Relaxed structures: Y2Sc3InN6

In Y2Sc3InN6, one In atom in 4 was replaced by Al or Cd. All runs used one cell of 48 atoms, in which the atoms and the lattice relaxed.

Y2Sc3InN6 (P4mm), relaxed in r2SCAN:
{"group": "P4mm", "cell": {"a": 3.307, "c": 14.026}, "sites": [["In", "1a", 0, 0, 0.3432], ["N", "1a", 0, 0, 0.1587], ["N", "1a", 0, 0, 0.5054], ["N", "1a", 0, 0, 0.8261], ["N", "1b", 0.5, 0.5, 0.3416], ["N", "1b", 0.5, 0.5, 0.6585], ["N", "1b", 0.5, 0.5, 0.9985], ["Sc", "1a", 0, 0, 0.0006], ["Sc", "1a", 0, 0, 0.6623], ["Sc", "1b", 0.5, 0.5, 0.5053], ["Y", "1b", 0.5, 0.5, 0.1693], ["Y", "1b", 0.5, 0.5, 0.8304]]}

Y2Sc3InN6 (P4mm), relaxed in PBEsol:
{"group": "P4mm", "cell": {"a": 3.284, "c": 13.962}, "sites": [["In", "1a", 0, 0, 0.3437], ["N", "1a", 0, 0, 0.1569], ["N", "1a", 0, 0, 0.5062], ["N", "1a", 0, 0, 0.8253], ["N", "1b", 0.5, 0.5, 0.3413], ["N", "1b", 0.5, 0.5, 0.6589], ["N", "1b", 0.5, 0.5, 0.9981], ["Sc", "1a", 0, 0, 0.0004], ["Sc", "1a", 0, 0, 0.6632], ["Sc", "1b", 0.5, 0.5, 0.5062], ["Y", "1b", 0.5, 0.5, 0.1692], ["Y", "1b", 0.5, 0.5, 0.8307]]}

Y2Sc3InN6 (P4mm), relaxed in r2SCAN+SOC:
{"group": "P4mm", "cell": {"a": 3.307, "c": 14.025}, "sites": [["In", "1b", 0.5, 0.5, 0.3432], ["N", "1a", 0, 0, 0.3416], ["N", "1a", 0, 0, 0.6585], ["N", "1a", 0, 0, 0.9985], ["N", "1b", 0.5, 0.5, 0.1588], ["N", "1b", 0.5, 0.5, 0.5054], ["N", "1b", 0.5, 0.5, 0.8261], ["Sc", "1a", 0, 0, 0.5052], ["Sc", "1b", 0.5, 0.5, 0.0006], ["Sc", "1b", 0.5, 0.5, 0.6623], ["Y", "1a", 0, 0, 0.1694], ["Y", "1a", 0, 0, 0.8304]]}

Al substituting for In in Y2Sc3InN6 (P4mm), 1 in 4, relaxed in r2SCAN:
{"group": "I4mm", "cell": {"a": 6.588, "c": 27.982}, "sites": [["Al", "2a", 0, 0, 0.3201], ["In", "2a", 0, 0, 0.8301], ["In", "4b", 0, 0.5, 0.3285], ["N", "2a", 0, 0, 0.0864], ["N", "2a", 0, 0, 0.2499], ["N", "2a", 0, 0, 0.4243], ["N", "2a", 0, 0, 0.5893], ["N", "2a", 0, 0, 0.7507], ["N", "2a", 0, 0, 0.9126], ["N", "4b", 0, 0.5, 0.0872], ["N", "4b", 0, 0.5, 0.2475], ["N", "4b", 0, 0.5, 0.4204], ["N", "8c", 0.2284, 0.2284, 0.3286], ["N", "8c", 0.2474, 0.2474, 0.0006], ["N", "8c", 0.2494, 0.2494, 0.1714], ["Sc", "2a", 0, 0, 0.0009], ["Sc", "2a", 0, 0, 0.1699], ["Sc", "2a", 0, 0, 0.499], ["Sc", "2a", 0, 0, 0.669], ["Sc", "4b", 0, 0.5, 0.1695], ["Sc", "4b", 0, 0.5, 0.4993], ["Sc", "8c", 0.2493, 0.2493, 0.2485], ["Y", "8c", 0.2465, 0.2465, 0.414], ["Y", "8c", 0.2499, 0.2499, 0.585]]}

Al substituting for In in Y2Sc3InN6 (P4mm), 1 in 4, relaxed in PBEsol:
{"group": "I4mm", "cell": {"a": 6.542, "c": 27.826}, "sites": [["Al", "2a", 0, 0, 0.3207], ["In", "2a", 0, 0, 0.83], ["In", "4b", 0, 0.5, 0.3284], ["N", "2a", 0, 0, 0.0874], ["N", "2a", 0, 0, 0.2498], ["N", "2a", 0, 0, 0.4242], ["N", "2a", 0, 0, 0.5893], ["N", "2a", 0, 0, 0.7502], ["N", "2a", 0, 0, 0.9149], ["N", "4b", 0, 0.5, 0.0873], ["N", "4b", 0, 0.5, 0.2472], ["N", "4b", 0, 0.5, 0.4211], ["N", "8c", 0.2292, 0.2292, 0.3289], ["N", "8c", 0.2478, 0.2478, 0.0007], ["N", "8c", 0.2496, 0.2496, 0.1712], ["Sc", "2a", 0, 0, 0.1693], ["Sc", "2a", 0, 0, 0.4993], ["Sc", "2a", 0, 0, 0.6687], ["Sc", "2a", 0, 0, 0.9998], ["Sc", "4b", 0, 0.5, 0.1691], ["Sc", "4b", 0, 0.5, 0.4994], ["Sc", "8c", 0.2493, 0.2493, 0.2481], ["Y", "8c", 0.2466, 0.2466, 0.4141], ["Y", "8c", 0.2499, 0.2499, 0.0848]]}

Al substituting for In in Y2Sc3InN6 (P4mm), 1 in 4, relaxed in r2SCAN+SOC:
{"group": "I4mm", "cell": {"a": 6.588, "c": 27.981}, "sites": [["Al", "2a", 0, 0, 0.3201], ["In", "2a", 0, 0, 0.8301], ["In", "4b", 0, 0.5, 0.3285], ["N", "2a", 0, 0, 0.0863], ["N", "2a", 0, 0, 0.2499], ["N", "2a", 0, 0, 0.4243], ["N", "2a", 0, 0, 0.5893], ["N", "2a", 0, 0, 0.7508], ["N", "2a", 0, 0, 0.9126], ["N", "4b", 0, 0.5, 0.0872], ["N", "4b", 0, 0.5, 0.2475], ["N", "4b", 0, 0.5, 0.4204], ["N", "8c", 0.2284, 0.2284, 0.3286], ["N", "8c", 0.2474, 0.2474, 0.0006], ["N", "8c", 0.2494, 0.2494, 0.1714], ["Sc", "2a", 0, 0, 0.0009], ["Sc", "2a", 0, 0, 0.1699], ["Sc", "2a", 0, 0, 0.499], ["Sc", "2a", 0, 0, 0.669], ["Sc", "4b", 0, 0.5, 0.1695], ["Sc", "4b", 0, 0.5, 0.4992], ["Sc", "8c", 0.2493, 0.2493, 0.2486], ["Y", "8c", 0.2465, 0.2465, 0.414], ["Y", "8c", 0.2499, 0.2499, 0.585]]}

Cd substituting for In in Y2Sc3InN6 (P4mm), 1 in 4, relaxed in r2SCAN:
{"group": "I4mm", "cell": {"a": 6.604, "c": 28.217}, "sites": [["Cd", "2a", 0, 0, 0.3288], ["In", "2a", 0, 0, 0.8269], ["In", "4b", 0, 0.5, 0.3278], ["N", "2a", 0, 0, 0.0869], ["N", "2a", 0, 0, 0.2449], ["N", "2a", 0, 0, 0.4234], ["N", "2a", 0, 0, 0.5867], ["N", "2a", 0, 0, 0.7456], ["N", "2a", 0, 0, 0.9231], ["N", "4b", 0, 0.5, 0.0872], ["N", "4b", 0, 0.5, 0.2469], ["N", "4b", 0, 0.5, 0.4213], ["N", "8c", 0.2424, 0.2424, 0.8291], ["N", "8c", 0.2498, 0.2498, 0.6705], ["N", "8c", 0.2498, 0.2498, 0.0011], ["Sc", "2a", 0, 0, 0.169], ["Sc", "2a", 0, 0, 0.4996], ["Sc", "2a", 0, 0, 0.6696], ["Sc", "2a", 0, 0, 0.9994], ["Sc", "4b", 0, 0.5, 0.1691], ["Sc", "4b", 0, 0.5, 0.4995], ["Sc", "8c", 0.2485, 0.2485, 0.2476], ["Y", "8c", 0.2498, 0.2498, 0.4149], ["Y", "8c", 0.2499, 0.2499, 0.5849]]}

Cd substituting for In in Y2Sc3InN6 (P4mm), 1 in 4, relaxed in PBEsol:
{"group": "I4mm", "cell": {"a": 6.556, "c": 28.06}, "sites": [["Cd", "2a", 0, 0, 0.3286], ["In", "2a", 0, 0, 0.8269], ["In", "4b", 0, 0.5, 0.3277], ["N", "2a", 0, 0, 0.0871], ["N", "2a", 0, 0, 0.2447], ["N", "2a", 0, 0, 0.4239], ["N", "2a", 0, 0, 0.5869], ["N", "2a", 0, 0, 0.7454], ["N", "2a", 0, 0, 0.9235], ["N", "4b", 0, 0.5, 0.0875], ["N", "4b", 0, 0.5, 0.2466], ["N", "4b", 0, 0.5, 0.4221], ["N", "8c", 0.243, 0.243, 0.8293], ["N", "8c", 0.2498, 0.2498, 0.6703], ["N", "8c", 0.2498, 0.2498, 0.0012], ["Sc", "2a", 0, 0, 0.1687], ["Sc", "2a", 0, 0, 0.4998], ["Sc", "2a", 0, 0, 0.6692], ["Sc", "2a", 0, 0, 0.9996], ["Sc", "4b", 0, 0.5, 0.1687], ["Sc", "4b", 0, 0.5, 0.4996], ["Sc", "8c", 0.2485, 0.2485, 0.2473], ["Y", "8c", 0.2497, 0.2497, 0.415], ["Y", "8c", 0.2499, 0.2499, 0.5848]]}

Cd substituting for In in Y2Sc3InN6 (P4mm), 1 in 4, relaxed in r2SCAN+SOC:
{"group": "I4mm", "cell": {"a": 6.604, "c": 28.21}, "sites": [["Cd", "2a", 0, 0, 0.3289], ["In", "2a", 0, 0, 0.8269], ["In", "4b", 0, 0.5, 0.3278], ["N", "2a", 0, 0, 0.0869], ["N", "2a", 0, 0, 0.2449], ["N", "2a", 0, 0, 0.4234], ["N", "2a", 0, 0, 0.5866], ["N", "2a", 0, 0, 0.7456], ["N", "2a", 0, 0, 0.9231], ["N", "4b", 0, 0.5, 0.0871], ["N", "4b", 0, 0.5, 0.2469], ["N", "4b", 0, 0.5, 0.4213], ["N", "8c", 0.2424, 0.2424, 0.8291], ["N", "8c", 0.2498, 0.2498, 0.6704], ["N", "8c", 0.2498, 0.2498, 0.0011], ["Sc", "2a", 0, 0, 0.1691], ["Sc", "2a", 0, 0, 0.4997], ["Sc", "2a", 0, 0, 0.6696], ["Sc", "2a", 0, 0, 0.9995], ["Sc", "4b", 0, 0.5, 0.1691], ["Sc", "4b", 0, 0.5, 0.4995], ["Sc", "8c", 0.2485, 0.2485, 0.2476], ["Y", "8c", 0.2498, 0.2498, 0.4149], ["Y", "8c", 0.2499, 0.2499, 0.5849]]}
